Hexagonal Au2AlBi from first principles

The starting structure is that of SnCu (P6_3/mmc), with Cu replaced by Au and Sn replaced by equal parts of Al and Bi in one ordered arrangement.

GPAW relaxed the cell in PBE, with GPAW's PBE PAW data sets, plane waves to 550 eV, Gaussian smearing of 0.1 eV. A copy was also relaxed with the machine-learned potential PET-OMat-S and AM05 (VASP).

Computing times, on virtual CPUs of a shared server
Method | k-points | One run
PBE (GPAW) | 11×11×6 | 81 s on 2 CPUs
AM05 (VASP) | 11×11×6 | not given
LAK (VASP) | 11×11×6 | not given
PET-OMat-S | n/a | under 1 s on 1 CPU
One run is the wall time to compute the 4-atom cell from scratch, at fixed geometry with those k-points, plus any analysis of its bands, orbitals and charges, which differs between methods.

A machine-learned potential finds that this structure, once disturbed, distorts and gains at least 51 meV per atom. The density of states is a broadened average over interpolated bands, and can be 20% or more from the value at the Fermi level itself. The Fermi velocity is from interpolated bands, which at times puts it 10 to 20% too low.

data_Au2AlBi
_symmetry_space_group_name_H-M 'P-6m2'
_symmetry_Int_Tables_number 187
_cell_length_a 3.871
_cell_length_b 3.871
_cell_length_c 7.023
_cell_angle_alpha 90
_cell_angle_beta 90
_cell_angle_gamma 120
loop_
_atom_site_label
_atom_site_fract_x
_atom_site_fract_y
_atom_site_fract_z
Al1 0.3333 0.6667 0.5
Au1 0.6667 0.3333 0.2949
Bi1 0 0 0

At 0 K, PET-OMat-S finds it unstable, with imaginary vibration in a supercell of 16 atoms (down to 37i cm⁻¹).

Property | PBE | PET-OMat-S | AM05
Formation energy (eV/atom) | −0.140 | −0.154 | −0.097
Volume per atom (Å³) | 22.78 | 22.64 | 21.62
Bulk modulus (GPa) | n/a | 79 | n/a
Density of states at E_F (states/eV per atom) | 0.46 | n/a | 0.44
Mean Fermi velocity (10⁵ m/s) | 8.7 | n/a | 9.1

It has no band gap in PBE.